Relaxed structures: ScIn2AlN4

Hydrostatic pressure was applied to ScIn2AlN4. The atoms and the lattice relaxed at each pressure.

ScIn2AlN4 (Amm2), at 5 GPa, relaxed in r2SCAN (VASP):
{"group": "Amm2", "cell": {"a": 3.366, "b": 6.829, "c": 9.4}, "sites": [["Al", "2a", 0, 0, 0.0015], ["In", "4e", 0.5, 0.2499, 0.25], ["N", "2b", 0.5, 0, 0.3812], ["N", "2b", 0.5, 0, 0.8941], ["N", "4d", 0, 0.2326, 0.1103], ["Sc", "2a", 0, 0, 0.5025]]}

ScIn2AlN4 (Amm2), at 5 GPa, relaxed in PBEsol (Quantum ESPRESSO):
{"group": "Amm2", "cell": {"a": 3.358, "b": 6.816, "c": 9.344}, "sites": [["Al", "2a", 0, 0, 0.0013], ["In", "4e", 0.5, 0.2498, 0.7501], ["N", "2b", 0.5, 0, 0.382], ["N", "2b", 0.5, 0, 0.8938], ["N", "4d", 0, 0.2341, 0.1101], ["Sc", "2a", 0, 0, 0.5025]]}

ScIn2AlN4 (Amm2), at 10 GPa, relaxed in r2SCAN (VASP):
{"group": "Amm2", "cell": {"a": 3.337, "b": 6.788, "c": 9.282}, "sites": [["Al", "2a", 0, 0, 0.0011], ["In", "4e", 0.5, 0.25, 0.7502], ["N", "2b", 0.5, 0, 0.3813], ["N", "2b", 0.5, 0, 0.8939], ["N", "4d", 0, 0.232, 0.11], ["Sc", "2a", 0, 0, 0.5033]]}

ScIn2AlN4 (Amm2), at 10 GPa, relaxed in PBEsol (Quantum ESPRESSO):
{"group": "Amm2", "cell": {"a": 3.331, "b": 6.779, "c": 9.21}, "sites": [["Al", "2a", 0, 0, 0.0007], ["In", "4e", 0.5, 0.2498, 0.7503], ["N", "2b", 0.5, 0, 0.3822], ["N", "2b", 0.5, 0, 0.8937], ["N", "4d", 0, 0.2335, 0.1097], ["Sc", "2a", 0, 0, 0.5035]]}

ScIn2AlN4 (Amm2), at 15 GPa, relaxed in r2SCAN (VASP):
{"group": "Amm2", "cell": {"a": 3.313, "b": 6.76, "c": 9.156}, "sites": [["Al", "2a", 0, 0, 0.0005], ["In", "4e", 0.5, 0.2499, 0.2504], ["N", "2b", 0.5, 0, 0.3817], ["N", "2b", 0.5, 0, 0.8936], ["N", "4d", 0, 0.2313, 0.1096], ["Sc", "2a", 0, 0, 0.5044]]}

ScIn2AlN4 (Amm2), at 15 GPa, relaxed in PBEsol (Quantum ESPRESSO):
{"group": "Amm2", "cell": {"a": 3.308, "b": 6.759, "c": 9.066}, "sites": [["Al", "2a", 0, 0, 0.0001], ["In", "4e", 0.5, 0.25, 0.7505], ["N", "2b", 0.5, 0, 0.3826], ["N", "2b", 0.5, 0, 0.8932], ["N", "4d", 0, 0.2327, 0.1091], ["Sc", "2a", 0, 0, 0.5048]]}
